Relaxed structures: YSc4AlN6

Shear strain was applied to YSc4AlN6 between [001] and [010]. The strain is the decrease of the right angle between them, in hundredths of a radian. Indices refer to the conventional cell of the ordered crystal (Pm). Only the atoms relaxed in the strained cells.

YSc4AlN6 (Pm), +1.2% shear strain between [001] and [010], relaxed in PBEsol (VASP):
12
Lattice="-0.0522 -0.0003 -5.5298 -0.019 -3.1665 0 -7.7607 -0.0466 0.0014" pbc="T T T"
Y -7.778 -1.632 -5.523
N -4.029 -1.597 -5.462
N -1.439 -3.174 -4.58
Al -5.153 -3.194 -4.519
N -6.374 -1.628 -3.71
Sc -2.666 -1.597 -3.672
Sc -7.768 -0.051 -2.763
N -3.937 -0.024 -2.793
Sc -5.186 -1.616 -1.857
N -1.364 -1.591 -1.888
N -6.429 -0.042 -1.029
Sc -2.68 -3.181 -0.902

YSc4AlN6 (Pm), +2.4% shear strain between [001] and [010], relaxed in PBEsol (VASP):
12
Lattice="-0.0522 -0.0006 -5.5298 -0.038 -3.1665 0 -7.7607 -0.0931 0.0014" pbc="T T T"
Y -7.787 -1.681 -5.523
N -4.038 -1.611 -5.462
N -1.459 -3.182 -4.58
Al -5.171 -3.222 -4.518
N -6.384 -1.672 -3.71
Sc -2.675 -1.611 -3.672
Sc -7.769 -0.102 -2.763
N -3.938 -0.049 -2.793
Sc -5.196 -1.649 -1.857
N -1.373 -1.599 -1.888
N -6.43 -0.083 -1.03
Sc -2.699 -3.195 -0.901

YSc4AlN6 (Pm), +3.6% shear strain between [001] and [010], relaxed in PBEsol (VASP):
12
Lattice="-0.0522 -0.001 -5.5298 -0.057 -3.1665 0 -7.7607 -0.1397 0.0014" pbc="T T T"
Y -7.796 -1.729 -5.524
N -4.047 -1.625 -5.462
N -1.478 -3.19 -4.58
Al -5.188 -3.25 -4.516
N -6.394 -1.716 -3.711
Sc -2.683 -1.624 -3.672
Sc -7.769 -0.154 -2.763
N -3.938 -0.073 -2.793
Sc -5.205 -1.682 -1.857
N -1.383 -1.606 -1.889
N -6.432 -0.125 -1.032
Sc -2.718 -3.21 -0.901
